Relaxed structures: WTi5C4Si2

In WTi5C4Si2, one Si atom in 8 (next to 6 Ti) was replaced by Ga, Ge or Bi. All runs used one cell of 48 atoms, in which the atoms and the lattice relaxed.

WTi5C4Si2 (P3m1), relaxed in HSE06:
{"group": "P3m1", "cell": {"a": 3.053, "c": 17.459}, "sites": [["C", "1a", 0, 0, 0.5713], ["C", "1a", 0, 0, 0.9285], ["C", "1c", "2/3", "1/3", 0.0731], ["C", "1c", "2/3", "1/3", 0.4258], ["Si", "1b", "1/3", "2/3", 0.2485], ["Si", "1b", "1/3", "2/3", 0.7501], ["Ti", "1a", 0, 0, 0.3621], ["Ti", "1b", "1/3", "2/3", 0.0029], ["Ti", "1b", "1/3", "2/3", 0.498], ["Ti", "1c", "2/3", "1/3", 0.6344], ["Ti", "1c", "2/3", "1/3", 0.8657], ["W", "1a", 0, 0, 0.1396]]}

Ga substituting for Si (next to 6 Ti) in WTi5C4Si2 (P3m1), 1 in 8, relaxed in r2SCAN:
{"group": "P3m1", "cell": {"a": 6.149, "c": 17.571}, "sites": [["C", "1b", "1/3", "2/3", 0.0697], ["C", "1b", "1/3", "2/3", 0.4303], ["C", "1c", "2/3", "1/3", 0.5752], ["C", "1c", "2/3", "1/3", 0.9255], ["C", "3d", 0.1666, 0.3331, 0.9256], ["C", "3d", 0.1666, 0.3332, 0.5751], ["C", "3d", 0.3345, 0.1672, 0.4292], ["C", "3d", 0.3347, 0.1674, 0.0707], ["Ga", "1a", 0, 0, 0.2499], ["Si", "1a", 0, 0, 0.7517], ["Si", "3d", 0.0007, 0.5003, 0.7517], ["Si", "3d", 0.0138, 0.5069, 0.2499], ["Ti", "1a", 0, 0, 0.5031], ["Ti", "1a", 0, 0, 0.9963], ["Ti", "1b", "1/3", "2/3", 0.6387], ["Ti", "1c", "2/3", "1/3", 0.1349], ["Ti", "1c", "2/3", "1/3", 0.3652], ["Ti", "3d", 0.1674, 0.3348, 0.3679], ["Ti", "3d", 0.1674, 0.3348, 0.132], ["Ti", "3d", 0.3333, 0.1667, 0.6389], ["Ti", "3d", 0.5004, 0.0008, 0.5032], ["Ti", "3d", 0.5005, 0.001, 0.9961], ["W", "1b", "1/3", "2/3", 0.8598], ["W", "3d", 0.3332, 0.1666, 0.8596]]}

Ga substituting for Si (next to 6 Ti) in WTi5C4Si2 (P3m1), 1 in 8, relaxed in PBEsol:
{"group": "P3m1", "cell": {"a": 6.099, "c": 17.499}, "sites": [["C", "1b", "1/3", "2/3", 0.0698], ["C", "1b", "1/3", "2/3", 0.4304], ["C", "1c", "2/3", "1/3", 0.5745], ["C", "1c", "2/3", "1/3", 0.9263], ["C", "3d", 0.1666, 0.3332, 0.9264], ["C", "3d", 0.1666, 0.3332, 0.5744], ["C", "3d", 0.3343, 0.1672, 0.4295], ["C", "3d", 0.3345, 0.1673, 0.0707], ["Ga", "1a", 0, 0, 0.2501], ["Si", "1a", 0, 0, 0.7509], ["Si", "3d", 0.0005, 0.5003, 0.7509], ["Si", "3d", 0.0108, 0.5054, 0.25], ["Ti", "1a", 0, 0, 0.5026], ["Ti", "1a", 0, 0, 0.997], ["Ti", "1b", "1/3", "2/3", 0.6379], ["Ti", "1c", "2/3", "1/3", 0.1349], ["Ti", "1c", "2/3", "1/3", 0.3655], ["Ti", "3d", 0.1674, 0.3348, 0.3679], ["Ti", "3d", 0.1674, 0.3349, 0.1323], ["Ti", "3d", 0.3333, 0.1666, 0.6381], ["Ti", "3d", 0.5004, 0.0008, 0.5028], ["Ti", "3d", 0.5005, 0.0009, 0.9967], ["W", "1b", "1/3", "2/3", 0.8604], ["W", "3d", 0.3332, 0.1666, 0.8602]]}

Ga substituting for Si (next to 6 Ti) in WTi5C4Si2 (P3m1), 1 in 8, relaxed in HSE06:
{"group": "P3m1", "cell": {"a": 6.115, "c": 17.501}, "sites": [["C", "1b", "1/3", "2/3", 0.0698], ["C", "1b", "1/3", "2/3", 0.4303], ["C", "1c", "2/3", "1/3", 0.575], ["C", "1c", "2/3", "1/3", 0.9261], ["C", "3d", 0.1665, 0.3331, 0.9261], ["C", "3d", 0.1666, 0.3331, 0.575], ["C", "3d", 0.3344, 0.1672, 0.4293], ["C", "3d", 0.3346, 0.1673, 0.0707], ["Ga", "1a", 0, 0, 0.2499], ["Si", "1a", 0, 0, 0.7515], ["Si", "3d", 0.0007, 0.5004, 0.7516], ["Si", "3d", 0.0112, 0.5056, 0.2499], ["Ti", "1a", 0, 0, 0.5031], ["Ti", "1a", 0, 0, 0.9961], ["Ti", "1b", "1/3", "2/3", 0.6384], ["Ti", "1c", "2/3", "1/3", 0.1343], ["Ti", "1c", "2/3", "1/3", 0.3657], ["Ti", "3d", 0.1674, 0.3348, 0.3682], ["Ti", "3d", 0.1674, 0.3349, 0.1317], ["Ti", "3d", 0.3333, 0.1667, 0.6385], ["Ti", "3d", 0.5004, 0.0007, 0.5033], ["Ti", "3d", 0.5005, 0.0009, 0.9958], ["W", "1b", "1/3", "2/3", 0.8601], ["W", "3d", 0.3331, 0.1666, 0.8599]]}

Ge substituting for Si (next to 6 Ti) in WTi5C4Si2 (P3m1), 1 in 8, relaxed in r2SCAN:
{"group": "P3m1", "cell": {"a": 6.149, "c": 17.533}, "sites": [["C", "1b", "1/3", "2/3", 0.0705], ["C", "1b", "1/3", "2/3", 0.4295], ["C", "1c", "2/3", "1/3", 0.5748], ["C", "1c", "2/3", "1/3", 0.9259], ["C", "3d", 0.1666, 0.3333, 0.5748], ["C", "3d", 0.1666, 0.3333, 0.9259], ["C", "3d", 0.3337, 0.1669, 0.4288], ["C", "3d", 0.3338, 0.1669, 0.0712], ["Ge", "1a", 0, 0, 0.2499], ["Si", "1a", 0, 0, 0.7517], ["Si", "3d", 0.0001, 0.5001, 0.7517], ["Si", "3d", 0.0059, 0.5029, 0.2499], ["Ti", "1a", 0, 0, 0.5024], ["Ti", "1a", 0, 0, 0.9968], ["Ti", "1b", "1/3", "2/3", 0.6385], ["Ti", "1c", "2/3", "1/3", 0.1348], ["Ti", "1c", "2/3", "1/3", 0.3652], ["Ti", "3d", 0.1673, 0.3346, 0.1334], ["Ti", "3d", 0.1673, 0.3347, 0.3665], ["Ti", "3d", 0.3333, 0.1666, 0.6386], ["Ti", "3d", 0.5002, 0.0004, 0.5025], ["Ti", "3d", 0.5002, 0.0004, 0.9967], ["W", "1b", "1/3", "2/3", 0.8599], ["W", "3d", 0.3334, 0.1667, 0.8599]]}

Ge substituting for Si (next to 6 Ti) in WTi5C4Si2 (P3m1), 1 in 8, relaxed in PBEsol:
{"group": "P3m1", "cell": {"a": 6.098, "c": 17.467}, "sites": [["C", "1b", "1/3", "2/3", 0.0705], ["C", "1b", "1/3", "2/3", 0.4297], ["C", "1c", "2/3", "1/3", 0.5741], ["C", "1c", "2/3", "1/3", 0.9267], ["C", "3d", 0.1666, 0.3333, 0.5741], ["C", "3d", 0.1666, 0.3333, 0.9267], ["C", "3d", 0.3337, 0.1668, 0.4291], ["C", "3d", 0.3337, 0.1669, 0.0711], ["Ge", "1a", 0, 0, 0.2501], ["Si", "1a", 0, 0, 0.7509], ["Si", "3d", 0.0001, 0.5, 0.7509], ["Si", "3d", 0.0046, 0.5023, 0.2501], ["Ti", "1a", 0, 0, 0.502], ["Ti", "1a", 0, 0, 0.9975], ["Ti", "1b", "1/3", "2/3", 0.6377], ["Ti", "1c", "2/3", "1/3", 0.1349], ["Ti", "1c", "2/3", "1/3", 0.3654], ["Ti", "3d", 0.1673, 0.3345, 0.1337], ["Ti", "3d", 0.1673, 0.3346, 0.3666], ["Ti", "3d", 0.3333, 0.1666, 0.6377], ["Ti", "3d", 0.5002, 0.0003, 0.5021], ["Ti", "3d", 0.5002, 0.0003, 0.9974], ["W", "1b", "1/3", "2/3", 0.8605], ["W", "3d", 0.3333, 0.1667, 0.8605]]}

Ge substituting for Si (next to 6 Ti) in WTi5C4Si2 (P3m1), 1 in 8, relaxed in HSE06:
{"group": "P3m1", "cell": {"a": 6.113, "c": 17.468}, "sites": [["C", "1b", "1/3", "2/3", 0.0706], ["C", "1b", "1/3", "2/3", 0.4296], ["C", "1c", "2/3", "1/3", 0.5746], ["C", "1c", "2/3", "1/3", 0.9265], ["C", "3d", 0.1666, 0.3333, 0.9265], ["C", "3d", 0.1666, 0.3333, 0.5746], ["C", "3d", 0.3337, 0.1668, 0.4289], ["C", "3d", 0.3337, 0.1669, 0.0712], ["Ge", "1a", 0, 0, 0.25], ["Si", "1a", 0, 0, 0.7515], ["Si", "3d", 0.0001, 0.5001, 0.7515], ["Si", "3d", 0.0047, 0.5023, 0.2499], ["Ti", "1a", 0, 0, 0.5024], ["Ti", "1a", 0, 0, 0.9967], ["Ti", "1b", "1/3", "2/3", 0.6382], ["Ti", "1c", "2/3", "1/3", 0.1343], ["Ti", "1c", "2/3", "1/3", 0.3655], ["Ti", "3d", 0.1673, 0.3346, 0.1332], ["Ti", "3d", 0.1674, 0.3347, 0.3667], ["Ti", "3d", 0.3333, 0.1666, 0.6382], ["Ti", "3d", 0.5002, 0.0003, 0.5026], ["Ti", "3d", 0.5002, 0.0003, 0.9965], ["W", "1b", "1/3", "2/3", 0.8602], ["W", "3d", 0.3334, 0.1667, 0.8602]]}

Bi substituting for Si (next to 6 Ti) in WTi5C4Si2 (P3m1), 1 in 8, relaxed in r2SCAN:
{"group": "P3m1", "cell": {"a": 6.176, "c": 17.638}, "sites": [["Bi", "1a", 0, 0, 0.2499], ["C", "1b", "1/3", "2/3", 0.0662], ["C", "1b", "1/3", "2/3", 0.4339], ["C", "1c", "2/3", "1/3", 0.5768], ["C", "1c", "2/3", "1/3", 0.9237], ["C", "3d", 0.1665, 0.3331, 0.5766], ["C", "3d", 0.1666, 0.3331, 0.9239], ["C", "3d", 0.3347, 0.1674, 0.4313], ["C", "3d", 0.3349, 0.1674, 0.0687], ["Si", "1a", 0, 0, 0.752], ["Si", "3d", 0.0002, 0.5001, 0.7521], ["Si", "3d", 0.017, 0.5085, 0.2499], ["Ti", "1a", 0, 0, 0.5048], ["Ti", "1a", 0, 0, 0.9943], ["Ti", "1b", "1/3", "2/3", 0.6397], ["Ti", "1c", "2/3", "1/3", 0.1336], ["Ti", "1c", "2/3", "1/3", 0.3661], ["Ti", "3d", 0.17, 0.34, 0.1282], ["Ti", "3d", 0.17, 0.3401, 0.3714], ["Ti", "3d", 0.3331, 0.1666, 0.6399], ["Ti", "3d", 0.501, 0.002, 0.9941], ["Ti", "3d", 0.501, 0.002, 0.5051], ["W", "1b", "1/3", "2/3", 0.859], ["W", "3d", 0.3331, 0.1666, 0.8589]]}

Bi substituting for Si (next to 6 Ti) in WTi5C4Si2 (P3m1), 1 in 8, relaxed in PBEsol:
{"group": "P3m1", "cell": {"a": 6.123, "c": 17.578}, "sites": [["Bi", "1a", 0, 0, 0.2501], ["C", "1b", "1/3", "2/3", 0.0662], ["C", "1b", "1/3", "2/3", 0.434], ["C", "1c", "2/3", "1/3", 0.576], ["C", "1c", "2/3", "1/3", 0.9246], ["C", "3d", 0.1666, 0.3331, 0.5758], ["C", "3d", 0.1666, 0.3332, 0.9249], ["C", "3d", 0.3347, 0.1673, 0.4315], ["C", "3d", 0.3348, 0.1674, 0.0686], ["Si", "1a", 0, 0, 0.7511], ["Si", "3d", 0.0002, 0.5001, 0.7511], ["Si", "3d", 0.0137, 0.5069, 0.25], ["Ti", "1a", 0, 0, 0.5043], ["Ti", "1a", 0, 0, 0.9952], ["Ti", "1b", "1/3", "2/3", 0.6388], ["Ti", "1c", "2/3", "1/3", 0.1337], ["Ti", "1c", "2/3", "1/3", 0.3664], ["Ti", "3d", 0.1699, 0.3398, 0.1287], ["Ti", "3d", 0.1699, 0.3399, 0.3713], ["Ti", "3d", 0.3331, 0.1665, 0.6389], ["Ti", "3d", 0.5009, 0.0018, 0.9949], ["Ti", "3d", 0.5009, 0.0019, 0.5046], ["W", "1b", "1/3", "2/3", 0.8596], ["W", "3d", 0.3332, 0.1666, 0.8596]]}

Bi substituting for Si (next to 6 Ti) in WTi5C4Si2 (P3m1), 1 in 8, relaxed in HSE06:
{"group": "P3m1", "cell": {"a": 6.141, "c": 17.562}, "sites": [["Bi", "1a", 0, 0, 0.2499], ["C", "1b", "1/3", "2/3", 0.0664], ["C", "1b", "1/3", "2/3", 0.4337], ["C", "1c", "2/3", "1/3", 0.5765], ["C", "1c", "2/3", "1/3", 0.9243], ["C", "3d", 0.1666, 0.3331, 0.5764], ["C", "3d", 0.1666, 0.3332, 0.9246], ["C", "3d", 0.3346, 0.1673, 0.4313], ["C", "3d", 0.3347, 0.1674, 0.0687], ["Si", "1a", 0, 0, 0.7518], ["Si", "3d", 0.0002, 0.5001, 0.7519], ["Si", "3d", 0.0132, 0.5066, 0.2499], ["Ti", "1a", 0, 0, 0.5047], ["Ti", "1a", 0, 0, 0.9942], ["Ti", "1b", "1/3", "2/3", 0.6393], ["Ti", "1c", "2/3", "1/3", 0.1332], ["Ti", "1c", "2/3", "1/3", 0.3665], ["Ti", "3d", 0.1698, 0.3396, 0.1283], ["Ti", "3d", 0.1699, 0.3398, 0.3713], ["Ti", "3d", 0.3331, 0.1666, 0.6395], ["Ti", "3d", 0.5009, 0.0018, 0.994], ["Ti", "3d", 0.5009, 0.0019, 0.505], ["W", "1b", "1/3", "2/3", 0.8593], ["W", "3d", 0.3331, 0.1666, 0.8592]]}
